Computed properties of La2AlRuS6 (P4/mmm)

La2AlRuS6 was derived from La2TiRuO6 (P4/mmm; itself made from LaTiO3 by substitution) by replacing Ti by Al, then replacing O by S.

Structure relaxed by LDA in the program VASP. Relaxed separately: the machine-learned potential MACE-MPA-0.

Computing times, on virtual CPUs of a shared server
Method | k-points | Work | Runs | Total CPU time
LDA (VASP) | 7×7×4 or 8×8×4 | 3 cells of 10 atoms, relaxed | 26 | 2.8 h
MACE-MPA-0 | n/a | 3 cells of 10 atoms, relaxed, some with phonons | 56 | 0.5 min
This crystal was computed as one of a series. A total includes any relaxation, mostly from another method's geometry, and further runs for band edges, spin states, other properties or references, whose cells and meshes can differ.

A machine-learned potential finds that this structure, once disturbed, distorts and gains at least 258 meV per atom. The density of states is a broadened average over interpolated bands, and can be 20% or more from the value at the Fermi level itself. The formation energy's elemental references include the S8 molecule. The spins were started parallel, and another order may lie lower.

The crystal is tetragonal (P4/mmm). Its primitive cell in fractional coordinates:
a, b, c = 4.555, 4.555, 9.276 Å; α, β, γ = 90°, 90°, 90°
S 0 0.5 0
S 0.5 0 0
S 0.5 0.5 0.7501
S 0 0.5 0.5
S 0.5 0 0.5
S 0.5 0.5 0.2499
Al 0.5 0.5 0
Ru 0.5 0.5 0.5
La 0 0 0.749
La 0 0 0.251

At 0 K, MACE-MPA-0 finds it unstable, with imaginary vibration at the zone centre (down to 172i cm⁻¹).

Method | Formation energy (eV/atom) | Spin moment per atom (μB) | Volume per atom (Å³) | Density of states at E_F (states/eV per atom)
LDA | −1.313 | 0.12 | 19.24 | 0.49
MACE-MPA-0 | −1.124 | n/a | 20.80 | n/a

It has no band gap in LDA, and the states at the Fermi level are mainly Ru d and S p.